Relaxed structures: LaAu2Zn2

A uniaxial stress strained LaAu2Zn2 along [001]. Positive strain is tensile. Indices refer to the conventional cell of the ordered crystal (I4/mmm). The atoms and the rest of the lattice relaxed, so that the only stress is the imposed one.

LaAu2Zn2 (I4/mmm), relaxed in WC (GPAW):
{"group": "I4/mmm", "cell": {"a": 4.096, "c": 12.194}, "sites": [["Au", "4e", 0, 0, 0.3852], ["La", "2a", 0, 0, 0], ["Zn", "4d", 0, 0.5, 0.25]]}

LaAu2Zn2 (I4/mmm), relaxed in r2SCAN-L (VASP):
{"group": "I4/mmm", "cell": {"a": 4.144, "c": 12.311}, "sites": [["Au", "4e", 0, 0, 0.3847], ["La", "2a", 0, 0, 0], ["Zn", "4d", 0, 0.5, 0.25]]}

LaAu2Zn2 (I4/mmm), relaxed in r2SCAN+SOC (our DFT code):
{"group": "I4/mmm", "cell": {"a": 4.18, "c": 11.868}, "sites": [["Au", "4e", 0, 0, 0.3825], ["La", "2a", 0, 0, 0], ["Zn", "4d", 0, 0.5, 0.25]]}

LaAu2Zn2 (I4/mmm), relaxed in HISS+SOC (our DFT code):
{"group": "I4/mmm", "cell": {"a": 4.186, "c": 11.991}, "sites": [["Au", "4e", 0, 0, 0.3839], ["La", "2a", 0, 0, 0], ["Zn", "4d", 0, 0.5, 0.25]]}

LaAu2Zn2 (I4/mmm), relaxed in vdW-DF-cx (SIESTA):
{"group": "I4/mmm", "cell": {"a": 4.087, "c": 12.261}, "sites": [["Au", "4e", 0, 0, 0.3865], ["La", "2a", 0, 0, 0], ["Zn", "4d", 0, 0.5, 0.25]]}

LaAu2Zn2 (I4/mmm), +0.5% uniaxial strain along [001], relaxed in r2SCAN (our DFT code):
{"group": "I4/mmm", "cell": {"a": 4.172, "c": 11.995}, "sites": [["Au", "4e", 0, 0, 0.3828], ["La", "2a", 0, 0, 0], ["Zn", "4d", 0, 0.5, 0.25]]}

LaAu2Zn2 (I4/mmm), +0.5% uniaxial strain along [001], relaxed in PBEsol (our DFT code):
{"group": "I4/mmm", "cell": {"a": 4.081, "c": 12.177}, "sites": [["Au", "4e", 0, 0, 0.3857], ["La", "2a", 0, 0, 0], ["Zn", "4d", 0, 0.5, 0.25]]}

LaAu2Zn2 (I4/mmm), +0.5% uniaxial strain along [001], relaxed in WC (GPAW):
{"group": "I4/mmm", "cell": {"a": 4.086, "c": 12.255}, "sites": [["Au", "4e", 0, 0, 0.3855], ["La", "2a", 0, 0, 0], ["Zn", "4d", 0, 0.5, 0.25]]}

LaAu2Zn2 (I4/mmm), +0.5% uniaxial strain along [001], relaxed in r2SCAN-L (VASP):
{"group": "I4/mmm", "cell": {"a": 4.135, "c": 12.362}, "sites": [["Au", "4e", 0, 0, 0.385], ["La", "2a", 0, 0, 0], ["Zn", "4d", 0, 0.5, 0.25]]}

LaAu2Zn2 (I4/mmm), +0.5% uniaxial strain along [001], relaxed in r2SCAN+SOC (our DFT code):
{"group": "I4/mmm", "cell": {"a": 4.17, "c": 11.923}, "sites": [["Au", "4e", 0, 0, 0.3828], ["La", "2a", 0, 0, 0], ["Zn", "4d", 0, 0.5, 0.25]]}

LaAu2Zn2 (I4/mmm), +0.5% uniaxial strain along [001], relaxed in HSE06 (our DFT code):
{"group": "I4/mmm", "cell": {"a": 4.18, "c": 12.161}, "sites": [["Au", "4e", 0, 0, 0.3845], ["La", "2a", 0, 0, 0], ["Zn", "4d", 0, 0.5, 0.25]]}

LaAu2Zn2 (I4/mmm), +0.5% uniaxial strain along [001], relaxed in HISS+SOC (our DFT code):
{"group": "I4/mmm", "cell": {"a": 4.176, "c": 12.053}, "sites": [["Au", "4e", 0, 0, 0.3842], ["La", "2a", 0, 0, 0], ["Zn", "4d", 0, 0.5, 0.25]]}

LaAu2Zn2 (I4/mmm), +0.5% uniaxial strain along [001], relaxed in vdW-DF-cx (SIESTA):
{"group": "I4/mmm", "cell": {"a": 4.077, "c": 12.315}, "sites": [["Au", "4e", 0, 0, 0.3867], ["La", "2a", 0, 0, 0], ["Zn", "4d", 0, 0.5, 0.25]]}

LaAu2Zn2 (I4/mmm), +1% uniaxial strain along [001], relaxed in r2SCAN (our DFT code):
{"group": "I4/mmm", "cell": {"a": 4.162, "c": 12.055}, "sites": [["Au", "4e", 0, 0, 0.3831], ["La", "2a", 0, 0, 0], ["Zn", "4d", 0, 0.5, 0.25]]}

LaAu2Zn2 (I4/mmm), +1% uniaxial strain along [001], relaxed in PBEsol (our DFT code):
{"group": "I4/mmm", "cell": {"a": 4.071, "c": 12.238}, "sites": [["Au", "4e", 0, 0, 0.386], ["La", "2a", 0, 0, 0], ["Zn", "4d", 0, 0.5, 0.25]]}

LaAu2Zn2 (I4/mmm), +1% uniaxial strain along [001], relaxed in WC (GPAW):
{"group": "I4/mmm", "cell": {"a": 4.077, "c": 12.316}, "sites": [["Au", "4e", 0, 0, 0.3857], ["La", "2a", 0, 0, 0], ["Zn", "4d", 0, 0.5, 0.25]]}

LaAu2Zn2 (I4/mmm), +1% uniaxial strain along [001], relaxed in r2SCAN-L (VASP):
{"group": "I4/mmm", "cell": {"a": 4.124, "c": 12.423}, "sites": [["Au", "4e", 0, 0, 0.3853], ["La", "2a", 0, 0, 0], ["Zn", "4d", 0, 0.5, 0.25]]}

LaAu2Zn2 (I4/mmm), +1% uniaxial strain along [001], relaxed in r2SCAN+SOC (our DFT code):
{"group": "I4/mmm", "cell": {"a": 4.16, "c": 11.982}, "sites": [["Au", "4e", 0, 0, 0.3831], ["La", "2a", 0, 0, 0], ["Zn", "4d", 0, 0.5, 0.25]]}

LaAu2Zn2 (I4/mmm), +1% uniaxial strain along [001], relaxed in HSE06 (our DFT code):
{"group": "I4/mmm", "cell": {"a": 4.171, "c": 12.221}, "sites": [["Au", "4e", 0, 0, 0.3848], ["La", "2a", 0, 0, 0], ["Zn", "4d", 0, 0.5, 0.25]]}

LaAu2Zn2 (I4/mmm), +1% uniaxial strain along [001], relaxed in HISS+SOC (our DFT code):
{"group": "I4/mmm", "cell": {"a": 4.167, "c": 12.113}, "sites": [["Au", "4e", 0, 0, 0.3844], ["La", "2a", 0, 0, 0], ["Zn", "4d", 0, 0.5, 0.25]]}

LaAu2Zn2 (I4/mmm), +1% uniaxial strain along [001], relaxed in vdW-DF-cx (SIESTA):
{"group": "I4/mmm", "cell": {"a": 4.064, "c": 12.376}, "sites": [["Au", "4e", 0, 0, 0.387], ["La", "2a", 0, 0, 0], ["Zn", "4d", 0, 0.5, 0.25]]}

LaAu2Zn2 (I4/mmm), +1.5% uniaxial strain along [001], relaxed in r2SCAN (our DFT code):
{"group": "I4/mmm", "cell": {"a": 4.152, "c": 12.114}, "sites": [["Au", "4e", 0, 0, 0.3834], ["La", "2a", 0, 0, 0], ["Zn", "4d", 0, 0.5, 0.25]]}

LaAu2Zn2 (I4/mmm), +1.5% uniaxial strain along [001], relaxed in PBEsol (our DFT code):
{"group": "I4/mmm", "cell": {"a": 4.061, "c": 12.298}, "sites": [["Au", "4e", 0, 0, 0.3862], ["La", "2a", 0, 0, 0], ["Zn", "4d", 0, 0.5, 0.25]]}

LaAu2Zn2 (I4/mmm), +1.5% uniaxial strain along [001], relaxed in WC (GPAW):
{"group": "I4/mmm", "cell": {"a": 4.067, "c": 12.377}, "sites": [["Au", "4e", 0, 0, 0.386], ["La", "2a", 0, 0, 0], ["Zn", "4d", 0, 0.5, 0.25]]}

LaAu2Zn2 (I4/mmm), +1.5% uniaxial strain along [001], relaxed in r2SCAN-L (VASP):
{"group": "I4/mmm", "cell": {"a": 4.117, "c": 12.485}, "sites": [["Au", "4e", 0, 0, 0.3855], ["La", "2a", 0, 0, 0], ["Zn", "4d", 0, 0.5, 0.25]]}

LaAu2Zn2 (I4/mmm), +1.5% uniaxial strain along [001], relaxed in r2SCAN+SOC (our DFT code):
{"group": "I4/mmm", "cell": {"a": 4.151, "c": 12.042}, "sites": [["Au", "4e", 0, 0, 0.3834], ["La", "2a", 0, 0, 0], ["Zn", "4d", 0, 0.5, 0.25]]}

LaAu2Zn2 (I4/mmm), +1.5% uniaxial strain along [001], relaxed in HSE06 (our DFT code):
{"group": "I4/mmm", "cell": {"a": 4.162, "c": 12.282}, "sites": [["Au", "4e", 0, 0, 0.3851], ["La", "2a", 0, 0, 0], ["Zn", "4d", 0, 0.5, 0.25]]}

LaAu2Zn2 (I4/mmm), +1.5% uniaxial strain along [001], relaxed in HISS+SOC (our DFT code):
{"group": "I4/mmm", "cell": {"a": 4.158, "c": 12.173}, "sites": [["Au", "4e", 0, 0, 0.3847], ["La", "2a", 0, 0, 0], ["Zn", "4d", 0, 0.5, 0.25]]}

LaAu2Zn2 (I4/mmm), +1.5% uniaxial strain along [001], relaxed in vdW-DF-cx (SIESTA):
{"group": "I4/mmm", "cell": {"a": 4.051, "c": 12.437}, "sites": [["Au", "4e", 0, 0, 0.3873], ["La", "2a", 0, 0, 0], ["Zn", "4d", 0, 0.5, 0.25]]}

LaAu2Zn2 (I4/mmm), +1.5% uniaxial strain along [001], other dimensions held, relaxed in r2SCAN (our DFT code):
{"group": "I4/mmm", "cell": {"a": 4.182, "c": 12.114}, "sites": [["Au", "4e", 0, 0, 0.3829], ["La", "2a", 0, 0, 0], ["Zn", "4d", 0, 0.5, 0.25]]}

LaAu2Zn2 (I4/mmm), +1.5% uniaxial strain along [001], other dimensions held, relaxed in PBEsol (our DFT code):
{"group": "I4/mmm", "cell": {"a": 4.091, "c": 12.298}, "sites": [["Au", "4e", 0, 0, 0.3858], ["La", "2a", 0, 0, 0], ["Zn", "4d", 0, 0.5, 0.25]]}

LaAu2Zn2 (I4/mmm), +1.5% uniaxial strain along [001], other dimensions held, relaxed in WC (GPAW):
{"group": "I4/mmm", "cell": {"a": 4.096, "c": 12.377}, "sites": [["Au", "4e", 0, 0, 0.3856], ["La", "2a", 0, 0, 0], ["Zn", "4d", 0, 0.5, 0.25]]}

LaAu2Zn2 (I4/mmm), +1.5% uniaxial strain along [001], other dimensions held, relaxed in r2SCAN-L (VASP):
{"group": "I4/mmm", "cell": {"a": 4.147, "c": 12.485}, "sites": [["Au", "4e", 0, 0, 0.3851], ["La", "2a", 0, 0, 0], ["Zn", "4d", 0, 0.5, 0.25]]}

LaAu2Zn2 (I4/mmm), +1.5% uniaxial strain along [001], other dimensions held, relaxed in r2SCAN+SOC (our DFT code):
{"group": "I4/mmm", "cell": {"a": 4.181, "c": 12.042}, "sites": [["Au", "4e", 0, 0, 0.3829], ["La", "2a", 0, 0, 0], ["Zn", "4d", 0, 0.5, 0.25]]}

LaAu2Zn2 (I4/mmm), +1.5% uniaxial strain along [001], other dimensions held, relaxed in HSE06 (our DFT code):
{"group": "I4/mmm", "cell": {"a": 4.189, "c": 12.282}, "sites": [["Au", "4e", 0, 0, 0.3847], ["La", "2a", 0, 0, 0], ["Zn", "4d", 0, 0.5, 0.25]]}

LaAu2Zn2 (I4/mmm), +1.5% uniaxial strain along [001], other dimensions held, relaxed in HISS+SOC (our DFT code):
{"group": "I4/mmm", "cell": {"a": 4.185, "c": 12.173}, "sites": [["Au", "4e", 0, 0, 0.3844], ["La", "2a", 0, 0, 0], ["Zn", "4d", 0, 0.5, 0.25]]}

LaAu2Zn2 (I4/mmm), +1.5% uniaxial strain along [001], other dimensions held, relaxed in vdW-DF-cx (SIESTA):
{"group": "I4/mmm", "cell": {"a": 4.088, "c": 12.437}, "sites": [["Au", "4e", 0, 0, 0.3868], ["La", "2a", 0, 0, 0], ["Zn", "4d", 0, 0.5, 0.25]]}
